Tetragonal YTaCu2Si4 from first principles

The starting structure is that of HfCuSi2 (P4/nmm), with Hf replaced by equal parts of Y and Ta in one ordered arrangement.

How was it computed?
PBEsol: plane-wave DFT (GPAW), gave the structure
MACE-MPA-0: machine-learned potential, relaxed for itself

Computing times, on virtual CPUs of a shared server
Method | k-points | One run
PBEsol (GPAW) | 11×11×4 | 2.1 min on 2 CPUs
rSCAN (VASP) | 11×11×4 | not given
MACE-MPA-0 | n/a | under 1 s on 1 CPU
One run is the wall time to compute the 8-atom cell from scratch, at fixed geometry with those k-points, plus any analysis of its bands, orbitals and charges, which differs between methods.

The density of states is a broadened average over interpolated bands, and can be 20% or more from the value at the Fermi level itself. The k-mesh alone can make changes of about 3% in the density of states, so its trend here is hardly resolved.

Where are the atoms?
The crystal is tetragonal (P4mm). Its primitive cell in POSCAR format:
YTaCu2Si4
1.0
0 -2.572 2.572
0 2.572 2.572
-9.3734 0 0
Si Cu Y Ta
4 2 1 1
Direct
0.5 0 0.526
0 0.5 0.526
0.5 0.5 0.816
0 0 0.1433
0 0.5 0.9852
0.5 0 0.9852
0.5 0.5 0.2776
0 0 0.7407

What does the calculation predict?
Method | Formation energy (eV/atom) | Volume per atom (Å³) | Bulk modulus (GPa) | Density of states at E_F (states/eV per atom)
PBEsol | −0.439 | 15.50 | n/a | 0.28
MACE-MPA-0 | −0.351 | 15.84 | 128 | n/a

It has no band gap in PBEsol.

What is known of its stability?
At 0 K, MACE-MPA-0 finds no imaginary vibration in a supercell of 32 atoms.